Relaxed structures: Ge2SiN4

One point defect at a time was put into Ge2SiN4: Si vacancy; Ge-on-Si antisite; N interstitial. The perfect cell has 28 atoms. Its lattice was held, and the atoms relaxed.

Ge2SiN4 (Cc), relaxed in PBE (GPAW):
{"group": "Cc", "cell": {"a": 6.807, "b": 9.556, "c": 5.853, "beta": 125.43}, "sites": [["Ge", "4a", 0.0574, 0.3117, 0.1165], ["Ge", "4a", 0.2534, 0.3752, 0.7556], ["N", "4a", 0.043, 0.0255, 0.5132], ["N", "4a", 0.1921, 0.2402, 0.9387], ["N", "4a", 0.2745, 0.28, 0.4959], ["N", "4a", 0.4899, 0.0028, 0.0523], ["Si", "4a", 0.1898, 0.0597, 0.8778]]}

A neutral Si vacancy in Ge2SiN4 (Cc), 28-atom cell, spin-polarized, relaxed in PBE (GPAW):
27
Lattice="-0.0051 -4.778 4.7689 -0.0051 4.778 4.7689 -6.8065 0 0.0073" pbc="T T T"
N -3.506 0.016 0.165
Ge -0.013 0.618 1.81
N -1.586 -0.182 2.404
N -3.183 2.254 2.488
N -5.239 -0.077 2.568
Si -5.122 -1.81 2.945
Si -1.715 2.984 3.046
Ge -0.801 -3.518 3.548
Ge -4.236 1.19 3.549
Ge -1.723 -0.613 4.218
Ge -5.067 4.127 4.215
N -5.396 2.312 4.485
N -1.821 -2.41 4.607
N -5.092 -2.183 4.636
N -6.542 -4.434 4.773
N -3.302 0.176 4.807
N -1.391 2.682 4.761
N -0.254 0.12 5.095
Si -6.804 1.809 5.35
Ge -5.999 -1.204 5.888
Ge -2.562 3.577 5.939
Ge -3.415 0.562 6.623
N -0.317 -2.341 6.874
N -6.528 2.127 7.041
N -3.602 2.398 6.988
N -4.909 -0.38 7.157
N -1.903 -0.059 7.527

A neutral Ge-on-Si antisite in Ge2SiN4 (Cc), 28-atom cell, relaxed in PBE (GPAW):
28
Lattice="-0.0051 -4.778 4.7689 -0.0051 4.778 4.7689 -6.8065 0 0.0073" pbc="T T T"
N -3.578 0.004 0.253
Ge -0.007 0.605 1.811
N -1.535 -0.256 2.385
N -3.161 2.174 2.427
N -5.285 -0.079 2.654
Si -5.116 -1.803 2.949
Si -1.69 2.971 3.004
Ge -4.26 1.179 3.586
Ge -1.7 -0.561 4.195
Ge -5.123 4.156 4.204
N -1.858 -2.381 4.499
N -5.359 2.345 4.536
N -4.957 -2.118 4.68
N -1.454 2.624 4.727
N -6.627 -4.509 4.785
N -3.236 0.252 4.809
N -0.194 0.112 5.049
Ge -3.405 -2.952 5.358
Si -6.807 1.821 5.358
Ge -5.995 -1.181 5.938
Ge -2.551 3.552 5.952
Ge -3.415 0.573 6.619
N -0.258 -2.355 6.923
N -3.653 2.4 6.936
N -6.565 2.159 7.078
N -4.951 -0.286 7.169
N -1.874 -0.088 7.443
Ge -0.822 1.199 8.302

A neutral N interstitial in Ge2SiN4 (Cc), 28-atom cell, spin-polarized, relaxed in PBE (GPAW):
29
Lattice="-0.0051 -4.778 4.7689 -0.0051 4.778 4.7689 -6.8065 0 0.0073" pbc="T T T"
N -6.623 0.152 0.211
N -3.522 0.061 0.379
Ge -6.766 0.597 1.982
N -3.203 2.216 2.357
N -1.58 -0.132 2.504
N -5.209 -0.057 2.773
N -6.532 -2.499 2.949
Si -4.954 -1.739 3.172
Ge -4.164 1.228 3.628
Ge -0.894 -3.664 3.843
Ge -1.709 -0.613 4.289
Ge -5.061 4.198 4.315
N -5.324 2.365 4.526
N -1.576 2.613 4.533
N -2.005 -2.422 4.628
N -4.808 -2.126 4.866
N -3.215 0.279 4.89
N -0.152 0.093 5.032
Si -0.089 1.85 5.056
Si -3.418 -2.996 5.456
Ge -5.92 -1.132 6.021
Ge -2.403 3.515 6.009
N -0.479 2.398 6.622
Ge -3.394 0.647 6.691
N -0.24 -2.328 6.909
N -3.633 2.461 6.973
N -4.975 -0.144 7.276
N -1.845 -0.037 7.476
Si -1.737 -1.768 7.653
